Relaxed structures: TaS2

A second layer was laid on a sheet of TaS2, in different stackings. The atoms and the in-plane lattice relaxed, and the threefold axis kept the layers from sliding.

A sheet of TaS2, relaxed in r2SCAN+D3(BJ) (VASP):
3
Lattice="0 3.3278 0 -2.8819 -1.6639 0 0 0 16.1375" pbc="T T F"
S -0.961 1.664 6.517
Ta -1.921 0 8.069
S -0.961 1.664 9.621

A sheet of TaS2, two layers, parallel, S over S, relaxed in r2SCAN+D3(BJ) (VASP):
6
Lattice="0 3.3246 0 -2.8792 -1.6623 0 0 0 22.9318" pbc="T T F"
S 0 0 6.595
Ta -0.96 1.662 8.15
S 0 0 9.699
S 0 0 13.233
Ta -0.96 1.662 14.781
S 0 0 16.337

A sheet of TaS2, two layers, parallel, S over S, relaxed in rev-vdW-DF2 (Quantum ESPRESSO):
6
Lattice="0 3.3218 0 -2.8767 -1.6609 0 0 0 22.9318" pbc="T T F"
S 0 0 6.596
Ta -0.959 1.661 8.166
S 0 0 9.73
S 0 0 13.202
Ta -0.959 1.661 14.765
S 0 0 16.335

A sheet of TaS2, two layers, parallel, S over a hollow, relaxed in r2SCAN+D3(BJ) (VASP):
6
Lattice="0 3.3245 0 -2.8791 -1.6623 0 0 0 22.2318" pbc="T T F"
S 0 0 6.502
Ta -0.96 1.662 8.058
S 0 0 9.607
S -1.919 0 12.625
Ta 0 0 14.175
S -1.919 0 15.728

A sheet of TaS2, two layers, parallel, S over a hollow, relaxed in rev-vdW-DF2 (Quantum ESPRESSO):
6
Lattice="0 3.3218 0 -2.8768 -1.6609 0 0 0 22.2318" pbc="T T F"
S 0 0 6.5
Ta -0.959 1.661 8.071
S 0 0 9.635
S -1.918 0 12.597
Ta 0 0 14.162
S -1.918 0 15.73

A sheet of TaS2, two layers, turned 180°, S over S, relaxed in r2SCAN+D3(BJ) (VASP):
6
Lattice="0 3.3246 0 -2.8792 -1.6623 0 0 0 22.9318" pbc="T T F"
S 0 0 6.601
Ta -0.96 1.662 8.157
S 0 0 9.706
S 0 0 13.226
Ta -1.919 0 14.775
S 0 0 16.33

A sheet of TaS2, two layers, turned 180°, S over S, relaxed in rev-vdW-DF2 (Quantum ESPRESSO):
6
Lattice="0 3.3218 0 -2.8768 -1.6609 0 0 0 22.9318" pbc="T T F"
S 0 0 6.599
Ta -0.959 1.661 8.168
S 0 0 9.732
S 0 0 13.2
Ta -1.918 0 14.764
S 0 0 16.333

A sheet of TaS2, two layers, turned 180°, S over Ta, relaxed in r2SCAN+D3(BJ) (VASP):
6
Lattice="0 3.3248 0 -2.8794 -1.6624 0 0 0 22.2318" pbc="T T F"
S 0 0 6.484
Ta -0.96 1.662 8.039
S 0 0 9.588
S -0.96 1.662 12.644
Ta 0 0 14.193
S -0.96 1.662 15.748

A sheet of TaS2, two layers, turned 180°, S over Ta, relaxed in rev-vdW-DF2 (Quantum ESPRESSO):
6
Lattice="0 3.3221 0 -2.8771 -1.6611 0 0 0 22.2318" pbc="T T F"
S 0 0 6.476
Ta -0.959 1.661 8.046
S 0 0 9.61
S -0.959 1.661 12.622
Ta 0 0 14.186
S -0.959 1.661 15.756
